Relaxed structures: La2PtAs

Films of La2PtAs were cut with (001), (010) or (110) faces. Each has the bulk's composition, and bare surfaces. Indices refer to the conventional cell of the ordered crystal (Cmcm). The in-plane lattice was held at the bulk's, and all atoms relaxed.

La2PtAs (Cmcm), relaxed in r2SCAN (VASP):
{"group": "Cmcm", "cell": {"a": 4.179, "b": 23.854, "c": 4.424}, "sites": [["As", "4c", 0, 0.188, 0.75], ["La", "4c", 0, 0.0618, 0.75], ["La", "4c", 0, 0.3169, 0.75], ["Pt", "4c", 0, 0.4561, 0.75]]}

La2PtAs (Cmcm), relaxed in PBEsol (Quantum ESPRESSO):
{"group": "Cmcm", "cell": {"a": 4.124, "b": 23.572, "c": 4.367}, "sites": [["As", "4c", 0, 0.1882, 0.75], ["La", "4c", 0, 0.0627, 0.75], ["La", "4c", 0, 0.3163, 0.75], ["Pt", "4c", 0, 0.4583, 0.75]]}

The (001) surface of La2PtAs (Cmcm), 8.7 Å film, relaxed in r2SCAN (VASP):
16
Lattice="12.1061 -0.0031 0 -0.7199 4.1156 0 0 0 19.5491" pbc="T T F"
As 6.959 3.338 6.426
La 4.063 2.832 6.619
La 10.016 3.873 6.565
Pt 0.722 2.247 6.742
La 7.542 1.319 8.526
As 4.481 0.784 8.619
Pt 10.633 1.86 8.599
La 1.486 0.26 8.732
La 9.9 3.853 10.817
As 6.905 3.329 10.931
Pt 0.753 2.252 10.95
La 3.844 2.793 11.023
Pt 10.664 1.865 12.807
La 7.323 1.281 12.93
La 1.37 0.24 12.984
As 4.427 0.774 13.123

The (001) surface of La2PtAs (Cmcm), 8.7 Å film, relaxed in PBEsol (Quantum ESPRESSO):
16
Lattice="11.9664 0.0002 0 -0.7105 4.0618 0 0 0 19.5491" pbc="T T F"
As 6.877 3.296 6.455
La 9.93 3.83 6.592
La 3.995 2.792 6.651
Pt 0.711 2.218 6.766
La 7.467 1.306 8.546
Pt 10.539 1.844 8.631
As 4.451 0.779 8.655
La 1.482 0.259 8.751
La 9.774 3.803 10.798
Pt 0.717 2.219 10.918
As 6.805 3.283 10.894
La 3.789 2.756 11.003
Pt 10.545 1.845 12.783
La 7.261 1.27 12.898
La 1.326 0.232 12.957
As 4.379 0.766 13.094

The (010) surface of La2PtAs (Cmcm), 11.8 Å film, relaxed in r2SCAN (VASP):
8
Lattice="4.4236 0 0 0 4.1781 0 0 0 21.8681" pbc="T T F"
As 3.318 2.089 6.476
La 1.106 0 6.713
La 3.318 2.089 9.467
Pt 1.106 0 9.845
Pt 3.318 0 12.023
La 1.106 2.089 12.401
La 3.318 0 15.155
As 1.106 2.089 15.393

The (010) surface of La2PtAs (Cmcm), 11.8 Å film, relaxed in PBEsol (Quantum ESPRESSO):
8
Lattice="4.3667 0 0 0 4.1235 0 0 0 21.8681" pbc="T T F"
As 3.275 2.062 6.527
La 1.092 0 6.789
La 3.275 2.062 9.489
Pt 1.092 0 9.882
Pt 3.275 0 11.986
La 1.092 2.062 12.379
La 3.275 0 15.079
As 1.092 2.062 15.341

The (110) surface of La2PtAs (Cmcm), 8.1 Å film, relaxed in r2SCAN (VASP):
16
Lattice="4.4236 0 0 0 12.1061 0 0 0 20.6126" pbc="T T F"
La 1.106 1.333 6.747
As 1.106 4.367 6.944
La 1.106 7.224 7.517
Pt 1.106 10.869 8.306
Pt 3.318 0.771 8.44
La 3.318 3.869 8.891
As 3.318 6.919 9.375
La 3.318 9.931 9.932
La 1.106 0.738 10.681
As 1.106 3.75 11.238
La 1.106 6.8 11.722
Pt 1.106 9.897 12.173
Pt 3.318 11.905 12.306
La 3.318 3.444 13.096
As 3.318 6.301 13.669
La 3.318 9.335 13.866

The (110) surface of La2PtAs (Cmcm), 8.1 Å film, relaxed in PBEsol (Quantum ESPRESSO):
16
Lattice="4.3667 0 0 0 11.9664 0 0 0 20.6126" pbc="T T F"
La 1.092 1.335 6.777
As 1.092 4.332 6.983
La 1.092 7.171 7.566
Pt 1.092 10.736 8.324
Pt 3.275 0.693 8.445
La 3.275 3.823 8.925
As 3.275 6.821 9.418
La 3.275 9.793 9.978
La 1.092 0.752 10.635
As 1.092 3.724 11.195
La 1.092 6.722 11.688
Pt 1.092 9.852 12.168
Pt 3.275 11.776 12.288
La 3.275 3.374 13.047
As 3.275 6.214 13.63
La 3.275 9.21 13.835
